Relaxed structures: HfZrIrCo

In HfZrIrCo, a fraction x of the Co atoms was replaced by Ni. Every composition used one cell of 16 atoms with 4 of these sites, and the atoms and the lattice relaxed.

HfZrIrCo (F-43m), spin-polarized, not the ground state, relaxed in HSE06:
{"group": "F-43m", "cell": {"a": 6.509}, "sites": [["Co", "4d", 0.25, 0.25, 0.75], ["Hf", "4a", 0, 0, 0], ["Ir", "4c", 0.25, 0.25, 0.25], ["Zr", "4b", 0, 0, 0.5]]}

Hf4Zr4Ir4Co3Ni (P-43m), spin-polarized, not the ground state, relaxed in PBEsol:
{"group": "P-43m", "cell": {"a": 6.413}, "sites": [["Co", "3d", 0, 0, 0.5], ["Hf", "4e", 0.2498, 0.2498, 0.7502], ["Ir", "1a", 0, 0, 0], ["Ir", "3c", 0, 0.5, 0.5], ["Ni", "1b", 0.5, 0.5, 0.5], ["Zr", "4e", 0.25, 0.25, 0.25]]}

Hf4Zr4Ir4Co3Ni (P-43m), spin-polarized, not the ground state, relaxed in HSE06:
{"group": "P-43m", "cell": {"a": 6.499}, "sites": [["Co", "3d", 0, 0, 0.5], ["Hf", "4e", 0.2505, 0.2505, 0.7495], ["Ir", "1a", 0, 0, 0], ["Ir", "3c", 0, 0.5, 0.5], ["Ni", "1b", 0.5, 0.5, 0.5], ["Zr", "4e", 0.2504, 0.2504, 0.2504]]}

Hf2Zr2Ir2CoNi (P-4m2), spin-polarized, relaxed in r2SCAN:
{"group": "P-4m2", "cell": {"a": 4.583, "c": 6.485}, "sites": [["Co", "1b", 0.5, 0.5, 0], ["Hf", "2g", 0, 0.5, 0.2511], ["Ir", "1a", 0, 0, 0], ["Ir", "1c", 0.5, 0.5, 0.5], ["Ni", "1d", 0, 0, 0.5], ["Zr", "2g", 0, 0.5, 0.7486]]}

Hf2Zr2Ir2CoNi (P-4m2), spin-polarized, relaxed in PBEsol:
{"group": "P-4m2", "cell": {"a": 4.547, "c": 6.39}, "sites": [["Co", "1b", 0.5, 0.5, 0], ["Hf", "2g", 0, 0.5, 0.2494], ["Ir", "1a", 0, 0, 0], ["Ir", "1c", 0.5, 0.5, 0.5], ["Ni", "1d", 0, 0, 0.5], ["Zr", "2g", 0, 0.5, 0.7503]]}

Hf2Zr2Ir2CoNi (P-4m2), spin-polarized, relaxed in HSE06:
{"group": "P-4m2", "cell": {"a": 4.583, "c": 6.502}, "sites": [["Co", "1b", 0.5, 0.5, 0], ["Hf", "2g", 0, 0.5, 0.2514], ["Ir", "1a", 0, 0, 0], ["Ir", "1c", 0.5, 0.5, 0.5], ["Ni", "1d", 0, 0, 0.5], ["Zr", "2g", 0, 0.5, 0.7488]]}

Hf4Zr4Ir4CoNi3 (P-43m), spin-polarized, relaxed in PBEsol:
{"group": "P-43m", "cell": {"a": 6.421}, "sites": [["Co", "1a", 0, 0, 0], ["Hf", "4e", 0.2496, 0.2496, 0.2496], ["Ir", "1b", 0.5, 0.5, 0.5], ["Ir", "3d", 0, 0, 0.5], ["Ni", "3c", 0, 0.5, 0.5], ["Zr", "4e", 0.2497, 0.2497, 0.7503]]}

Hf4Zr4Ir4CoNi3 (P-43m), spin-polarized, relaxed in HSE06:
{"group": "P-43m", "cell": {"a": 6.478}, "sites": [["Co", "1a", 0, 0, 0], ["Hf", "4e", 0.2509, 0.2509, 0.2509], ["Ir", "1b", 0.5, 0.5, 0.5], ["Ir", "3d", 0, 0, 0.5], ["Ni", "3c", 0, 0.5, 0.5], ["Zr", "4e", 0.2508, 0.2508, 0.7492]]}

HfZrIrNi (F-43m), relaxed in r2SCAN:
{"group": "F-43m", "cell": {"a": 6.471}, "sites": [["Hf", "4a", 0, 0, 0], ["Ir", "4c", 0.25, 0.25, 0.25], ["Ni", "4d", 0.25, 0.25, 0.75], ["Zr", "4b", 0, 0, 0.5]]}

HfZrIrNi (F-43m), relaxed in PBEsol:
{"group": "F-43m", "cell": {"a": 6.426}, "sites": [["Hf", "4a", 0, 0, 0], ["Ir", "4c", 0.25, 0.25, 0.25], ["Ni", "4d", 0.25, 0.25, 0.75], ["Zr", "4b", 0, 0, 0.5]]}

HfZrIrNi (F-43m), relaxed in HSE06:
{"group": "F-43m", "cell": {"a": 6.467}, "sites": [["Hf", "4a", 0, 0, 0], ["Ir", "4c", 0.25, 0.25, 0.25], ["Ni", "4d", 0.25, 0.25, 0.75], ["Zr", "4b", 0, 0, 0.5]]}
